Relaxed structures from a DFT study of As on C's site in SiC (F-43m)

They can include metastable forms and reference structures, such as a clean host or a free molecule. Learned potentials proposed many of the starting structures, and made any amorphous part.

A periodic cell (AsC35Si36, charge +1), relaxed in r2SCAN:
72
Lattice="0 -4.3567 8.7134 8.7134 0 4.3567 -4.3567 8.7134 0" pbc="T T T"
As 1.09 1.091 1.088
C -1.133 3.317 1.09
Si -2.214 4.393 2.185
Si 0.029 6.498 2.179
Si 2.347 -0.167 2.347
Si -0.165 2.35 2.344
C 1.089 -1.13 3.316
C -1.128 1.097 3.315
C 3.315 1.09 3.31
C 1.09 3.314 3.307
C -1.091 5.444 3.279
C 3.264 5.439 3.262
C 1.091 7.614 3.266
Si 0 0.007 4.371
Si 4.396 0.001 4.386
Si 2.182 2.189 4.364
Si 6.524 2.184 4.358
Si -0.003 4.379 4.393
Si 4.353 4.359 4.355
Si -2.177 6.508 4.395
Si 2.158 6.501 4.353
C 3.278 -1.087 5.448
C 1.088 1.109 5.431
C 3.272 3.272 5.447
C 5.427 5.461 5.445
C 3.222 7.586 5.446
C 5.463 1.098 5.462
C -1.094 3.271 5.454
C -3.274 5.43 5.463
C 1.093 5.442 5.451
Si -0.003 -2.178 6.524
Si 2.185 0.038 6.501
Si 6.535 0.009 6.54
Si -0.002 2.184 6.535
Si 4.362 2.191 6.537
Si -2.184 4.353 6.534
Si 2.182 4.355 6.54
Si 0.037 6.54 6.514
Si 4.348 6.53 6.538
C 5.454 -1.082 7.621
C 1.091 -1.044 7.575
C -1.09 1.091 7.621
C 3.276 1.095 7.615
C -3.274 3.22 7.585
C 1.089 3.264 7.621
C 5.441 3.277 7.633
C -1.051 5.447 7.579
C 3.264 5.447 7.629
Si 2.345 -2.01 8.544
Si 6.535 -2.174 8.709
Si 0.002 0.013 8.709
Si 4.391 0.029 8.704
Si -2.184 2.166 8.714
Si 2.18 2.175 8.703
Si 6.508 2.189 8.747
Si 0.007 4.355 8.704
Si 4.347 4.357 8.719
C 5.431 -3.265 9.784
C 7.621 -1.088 9.802
C 3.315 -1.048 9.796
C 1.105 1.072 9.795
C 5.448 1.088 9.804
C -1.047 3.221 9.802
C 3.258 3.26 9.797
Si 4.371 -2.177 10.886
Si 2.184 0.003 10.885
Si 6.537 0 10.893
Si 4.346 2.147 10.865
Si 2.144 4.352 10.856
C 7.575 -3.268 11.936
C 5.445 -1.085 11.98
Si 4.187 4.192 12.903

A periodic cell (AsC71Si72, charge +1), relaxed in r2SCAN:
144
Lattice="-8.7134 -6.535 6.535 -8.7134 -6.535 -6.535 8.7134 -6.535 6.535" pbc="T T T"
Si -6.358 -6.713 -4.178
C -7.624 -7.672 -3.22
C -5.399 -5.447 -3.219
Si -8.715 -10.896 -2.173
Si -10.885 -8.71 -2.181
Si -8.713 -6.535 -2.161
Si -6.532 -8.752 -2.139
Si -4.32 -6.542 -2.14
C -9.807 -11.98 -1.086
C -5.441 -11.981 -1.086
C -11.975 -9.796 -1.096
C -7.627 -9.822 -1.069
C -3.267 -9.802 -1.09
C -9.801 -7.625 -1.086
C -5.443 -7.63 -1.081
C -3.252 -5.444 -1.071
Si -8.716 -13.061 0.009
Si -10.892 -10.888 -0.003
Si -6.532 -10.9 0.009
Si -2.193 -10.891 0
Si -8.715 -8.719 0.005
Si -4.355 -8.715 0.005
Si 0 -8.695 0
Si -6.537 -6.54 0.004
Si -2.169 -6.531 0.008
Si -4.365 -4.364 0.003
Si -2.214 -2.216 -0.007
C -9.807 -14.156 1.09
C -5.441 -14.156 1.088
C -11.98 -11.981 1.089
C -7.624 -11.981 1.089
C -3.268 -11.98 1.089
As 1.09 -11.981 1.089
C -9.807 -9.805 1.088
C -5.441 -9.805 1.09
C -1.136 -9.754 1.091
C -7.624 -7.63 1.089
C -3.282 -7.606 1.088
C 1.089 -7.621 1.089
C -5.457 -5.445 1.089
C -1.078 -5.446 1.089
C -3.282 -3.285 1.09
C 1.089 -3.271 1.089
C -1.136 -1.137 1.088
Si -10.892 -13.072 2.181
Si -6.532 -13.061 2.17
Si -2.193 -13.07 2.179
Si -13.055 -10.891 2.178
Si -8.716 -10.9 2.17
Si -4.356 -10.889 2.181
Si -10.893 -8.715 2.174
Si -6.533 -8.719 2.174
Si -2.214 -8.675 2.186
Si 2.178 -8.695 2.179
Si -8.711 -6.54 2.175
Si -4.365 -6.527 2.175
Si 0.002 -6.531 2.184
Si -2.17 -4.36 2.171
Si 2.176 -4.36 2.184
Si 0 -2.196 2.179
Si -0.177 -10.713 2.356
C -7.627 -14.139 3.248
C -7.621 -9.822 3.248
C -3.253 -5.447 3.25
C -11.975 -14.166 3.274
C -3.266 -14.159 3.268
C -9.807 -11.981 3.265
C -5.441 -11.98 3.265
C -1.136 -11.979 3.316
C -11.981 -9.802 3.268
C -3.274 -9.796 3.274
C 1.089 -9.754 3.315
C -9.805 -7.63 3.26
C -5.447 -7.625 3.265
C -1.092 -7.616 3.274
C 3.266 -7.621 3.268
C 1.089 -5.446 3.274
C -1.088 -3.27 3.268
C 3.27 -3.275 3.274
Si -6.532 -15.209 4.318
Si -8.716 -8.752 4.318
Si -6.535 -6.535 4.339
Si -4.321 -4.349 4.318
Si -10.885 -15.251 4.36
Si -8.715 -13.065 4.351
Si -4.355 -13.065 4.355
Si -10.893 -10.896 4.355
Si -6.533 -10.896 4.351
Si -2.214 -10.884 4.395
Si 2.178 -10.891 4.374
Si -4.363 -8.71 4.36
Si -0.003 -8.674 4.395
Si 4.35 -8.716 4.353
Si -2.18 -6.53 4.359
Si 2.18 -6.53 4.362
Si 4.358 -4.361 4.359
C -7.623 -16.29 5.398
C -9.801 -14.156 5.445
C -5.443 -14.151 5.439
C -7.624 -11.981 5.44
C 1.089 -11.98 5.449
C -9.805 -9.81 5.44
C -5.447 -9.805 5.445
C 3.266 -9.801 5.449
C -7.625 -7.672 5.398
C -3.268 -7.624 5.445
C 5.44 -7.63 5.439
C -5.399 -5.444 5.397
C -3.282 -11.982 5.464
C -1.092 -9.796 5.453
C 1.092 -7.604 5.466
Si -6.358 -17.248 6.357
Si -8.89 -6.713 6.357
Si -4.321 -15.21 6.528
Si -6.537 -13.066 6.529
Si -2.17 -13.062 6.538
Si -8.711 -10.895 6.53
Si -4.365 -10.895 6.543
Si 0.002 -10.886 6.539
Si -6.535 -8.731 6.535
Si -2.18 -8.711 6.54
Si 2.18 -8.707 6.54
Si -4.341 -6.535 6.535
Si 4.357 -6.537 6.532
C -5.399 -16.289 7.622
C -3.253 -14.141 7.626
C -5.457 -11.98 7.624
C -1.078 -11.981 7.624
C -3.253 -9.82 7.623
C 1.089 -9.796 7.624
C -5.399 -7.672 7.626
Si -4.365 -13.066 8.706
Si -2.17 -10.899 8.71
Si 2.176 -10.886 8.709
Si -4.321 -8.752 8.721
Si -0.002 -8.707 8.709
Si 4.358 -8.711 8.708
C -3.282 -11.979 9.785
C 1.089 -11.981 9.799
C -1.088 -9.801 9.8
C 3.27 -9.796 9.795
Si -2.214 -13.077 10.853
Si 0 -10.891 10.874
C -1.136 -11.982 11.933

A periodic cell (AsC35Si36, charge +1), relaxed in HSE06:
72
Lattice="0 -4.3567 8.7134 8.7134 0 4.3567 -4.3567 8.7134 0" pbc="T T T"
As 1.089 1.09 1.089
C -1.136 3.32 1.089
Si -2.215 4.395 2.185
Si 0.031 6.496 2.179
Si 2.358 -0.177 2.357
Si -0.175 2.361 2.354
C 1.089 -1.132 3.318
C -1.128 1.097 3.317
C 3.318 1.091 3.312
C 1.091 3.317 3.309
C -1.091 5.445 3.278
C 3.264 5.439 3.263
C 1.091 7.615 3.265
Si 0.001 0.007 4.371
Si 4.398 0.001 4.388
Si 2.183 2.19 4.362
Si 6.524 2.184 4.359
Si -0.005 4.381 4.394
Si 4.354 4.359 4.354
Si -2.177 6.505 4.398
Si 2.156 6.5 4.351
C 3.278 -1.086 5.448
C 1.088 1.112 5.43
C 3.272 3.272 5.446
C 5.425 5.463 5.445
C 3.22 7.584 5.447
C 5.465 1.098 5.464
C -1.094 3.271 5.454
C -3.275 5.429 5.464
C 1.094 5.441 5.452
Si -0.003 -2.179 6.524
Si 2.185 0.04 6.499
Si 6.536 0.009 6.542
Si -0.003 2.184 6.535
Si 4.362 2.19 6.537
Si -2.186 4.351 6.535
Si 2.183 4.354 6.54
Si 0.036 6.541 6.513
Si 4.347 6.531 6.54
C 5.454 -1.084 7.621
C 1.09 -1.041 7.572
C -1.09 1.091 7.621
C 3.275 1.095 7.615
C -3.275 3.217 7.584
C 1.089 3.264 7.62
C 5.441 3.277 7.632
C -1.05 5.446 7.577
C 3.264 5.447 7.629
Si 2.354 -1.999 8.534
Si 6.535 -2.174 8.71
Si 0.002 0.013 8.709
Si 4.392 0.03 8.702
Si -2.184 2.165 8.714
Si 2.18 2.175 8.703
Si 6.507 2.19 8.747
Si 0.005 4.354 8.704
Si 4.347 4.356 8.718
C 5.429 -3.265 9.781
C 7.622 -1.088 9.802
C 3.318 -1.047 9.796
C 1.107 1.072 9.795
C 5.449 1.087 9.804
C -1.045 3.218 9.802
C 3.258 3.26 9.797
Si 4.372 -2.177 10.886
Si 2.186 0.003 10.885
Si 6.537 0 10.893
Si 4.346 2.145 10.863
Si 2.142 4.352 10.854
C 7.573 -3.267 11.934
C 5.446 -1.086 11.98
Si 4.176 4.182 12.894

A periodic cell (AsC35Si36, net moment 1 μB), relaxed in HSE06:
72
Lattice="0 -4.3567 8.7134 8.7134 0 4.3567 -4.3567 8.7134 0" pbc="T T T"
As 1.09 1.087 1.09
C -1.134 3.318 1.088
Si -2.211 4.389 2.189
Si 0.027 6.503 2.185
Si 2.36 -0.181 2.362
Si -0.172 2.361 2.353
C 1.085 -1.131 3.316
C -1.127 1.097 3.316
C 3.317 1.094 3.311
C 1.094 3.316 3.307
C -1.091 5.444 3.277
C 3.264 5.44 3.263
C 1.092 7.615 3.266
Si 2.159 6.506 4.348
Si -0.001 0.005 4.366
Si 4.392 -0.003 4.381
Si 2.185 2.195 4.357
Si 6.527 2.188 4.354
Si -0.006 4.375 4.388
Si 4.351 4.355 4.35
Si -2.174 6.513 4.39
C 3.276 -1.087 5.449
C 1.09 1.111 5.431
C 3.272 3.272 5.448
C 5.426 5.462 5.446
C 3.221 7.584 5.449
C 5.465 1.096 5.463
C -1.093 3.271 5.454
C -3.272 5.43 5.463
C 1.092 5.442 5.451
Si -0.005 -2.175 6.529
Si 2.186 0.034 6.506
Si 6.539 0.005 6.547
Si -0.004 2.188 6.539
Si 4.361 2.193 6.54
Si -2.183 4.348 6.54
Si 2.183 4.352 6.543
Si 0.032 6.545 6.518
Si 4.346 6.536 6.543
C 5.453 -1.084 7.621
C 1.087 -1.044 7.575
C -1.09 1.09 7.622
C 3.274 1.096 7.615
C -3.274 3.219 7.585
C 1.089 3.264 7.621
C 5.441 3.276 7.631
C -1.052 5.444 7.578
C 3.264 5.446 7.629
Si 2.351 -2 8.534
Si 6.536 -2.17 8.706
Si -0.001 0.008 8.706
Si 4.388 0.026 8.699
Si -2.182 2.171 8.71
Si 2.181 2.179 8.701
Si 6.51 2.194 8.743
Si 0 4.35 8.7
Si 4.346 4.354 8.714
C 5.428 -3.266 9.782
C 7.623 -1.088 9.802
C 3.316 -1.048 9.796
C 1.106 1.072 9.797
C 5.448 1.088 9.803
C -1.047 3.218 9.799
C 3.259 3.261 9.796
Si 4.368 -2.172 10.89
Si 2.189 -0.003 10.889
Si 6.539 -0.003 10.897
Si 4.344 2.151 10.869
Si 2.146 4.349 10.86
C 7.575 -3.266 11.934
C 5.447 -1.087 11.98
Si 4.176 4.181 12.893

A periodic cell (AsC35Si36, charge +1), relaxed in DD-RSH-CAM:
72
Lattice="0 -4.3567 8.7134 8.7134 0 4.3567 -4.3567 8.7134 0" pbc="T T T"
As 1.089 1.09 1.089
C -1.136 3.321 1.089
Si -2.216 4.395 2.185
Si 0.032 6.496 2.179
Si 2.359 -0.178 2.358
Si -0.176 2.362 2.355
C 1.089 -1.133 3.319
C -1.129 1.097 3.317
C 3.319 1.091 3.313
C 1.091 3.318 3.309
C -1.091 5.445 3.278
C 3.264 5.439 3.263
C 1.091 7.615 3.265
Si 0.002 0.008 4.372
Si 4.398 0.001 4.389
Si 2.183 2.19 4.362
Si 6.524 2.184 4.359
Si -0.005 4.381 4.395
Si 4.354 4.359 4.354
Si -2.177 6.505 4.398
Si 2.156 6.499 4.352
C 3.278 -1.086 5.448
C 1.088 1.112 5.43
C 3.272 3.272 5.446
C 5.425 5.463 5.445
C 3.219 7.583 5.447
C 5.465 1.098 5.464
C -1.094 3.271 5.454
C -3.275 5.428 5.464
C 1.093 5.441 5.452
Si -0.003 -2.179 6.524
Si 2.185 0.04 6.499
Si 6.536 0.009 6.542
Si -0.003 2.184 6.535
Si 4.362 2.19 6.537
Si -2.186 4.351 6.535
Si 2.182 4.355 6.539
Si 0.037 6.541 6.513
Si 4.347 6.531 6.539
C 5.454 -1.084 7.621
C 1.089 -1.041 7.572
C -1.09 1.09 7.621
C 3.276 1.095 7.615
C -3.275 3.216 7.583
C 1.089 3.264 7.62
C 5.441 3.277 7.632
C -1.05 5.446 7.576
C 3.264 5.447 7.629
Si 2.355 -1.998 8.533
Si 6.535 -2.174 8.71
Si 0.002 0.013 8.71
Si 4.392 0.031 8.703
Si -2.184 2.165 8.715
Si 2.18 2.175 8.703
Si 6.507 2.19 8.748
Si 0.005 4.355 8.704
Si 4.347 4.356 8.718
C 5.429 -3.265 9.781
C 7.622 -1.088 9.802
C 3.319 -1.047 9.797
C 1.107 1.071 9.795
C 5.449 1.087 9.804
C -1.044 3.217 9.801
C 3.258 3.26 9.797
Si 4.372 -2.177 10.886
Si 2.186 0.003 10.884
Si 6.537 0 10.893
Si 4.346 2.145 10.863
Si 2.142 4.352 10.853
C 7.572 -3.267 11.933
C 5.446 -1.086 11.981
Si 4.175 4.181 12.893

A periodic cell (AsC35Si36, net moment 1 μB), relaxed in DD-RSH-CAM:
72
Lattice="0 -4.3567 8.7134 8.7134 0 4.3567 -4.3567 8.7134 0" pbc="T T T"
As 1.09 1.087 1.09
C -1.135 3.319 1.087
Si -2.211 4.389 2.189
Si 0.028 6.503 2.185
Si 2.362 -0.183 2.364
Si -0.174 2.364 2.356
C 1.085 -1.132 3.317
C -1.127 1.096 3.317
C 3.318 1.094 3.312
C 1.094 3.317 3.308
C -1.091 5.444 3.277
C 3.264 5.439 3.263
C 1.092 7.615 3.265
Si 4.351 4.355 4.35
Si 2.159 6.505 4.347
Si -0.001 0.005 4.366
Si 4.393 -0.003 4.382
Si 2.185 2.195 4.357
Si 6.527 2.188 4.355
Si -0.006 4.376 4.388
Si -2.174 6.513 4.39
C 3.276 -1.087 5.449
C 1.089 1.112 5.431
C 3.272 3.272 5.447
C 5.425 5.462 5.446
C 3.22 7.583 5.449
C 5.465 1.096 5.463
C -1.094 3.271 5.454
C -3.272 5.429 5.463
C 1.092 5.442 5.451
Si -0.004 -2.175 6.528
Si 2.186 0.034 6.506
Si 6.539 0.006 6.547
Si -0.004 2.188 6.54
Si 4.361 2.193 6.54
Si -2.183 4.348 6.541
Si 2.183 4.352 6.543
Si 0.033 6.545 6.518
Si 4.346 6.536 6.543
C 5.454 -1.084 7.62
C 1.086 -1.043 7.574
C -1.09 1.09 7.622
C 3.274 1.097 7.615
C -3.273 3.217 7.584
C 1.089 3.264 7.621
C 5.441 3.276 7.631
C -1.051 5.444 7.577
C 3.264 5.446 7.629
Si 2.354 -1.997 8.531
Si 6.536 -2.17 8.706
Si 0 0.009 8.707
Si 4.388 0.027 8.699
Si -2.183 2.171 8.71
Si 2.181 2.179 8.7
Si 6.51 2.194 8.743
Si 0 4.351 8.7
Si 4.346 4.354 8.714
C 5.428 -3.266 9.781
C 7.623 -1.088 9.802
C 3.318 -1.047 9.796
C 1.106 1.072 9.797
C 5.448 1.088 9.803
C -1.046 3.217 9.799
C 3.259 3.261 9.796
Si 4.368 -2.172 10.89
Si 2.188 -0.003 10.889
Si 6.539 -0.003 10.897
Si 4.344 2.15 10.868
Si 2.145 4.349 10.859
C 7.574 -3.266 11.933
C 5.447 -1.087 11.98
Si 4.173 4.178 12.89
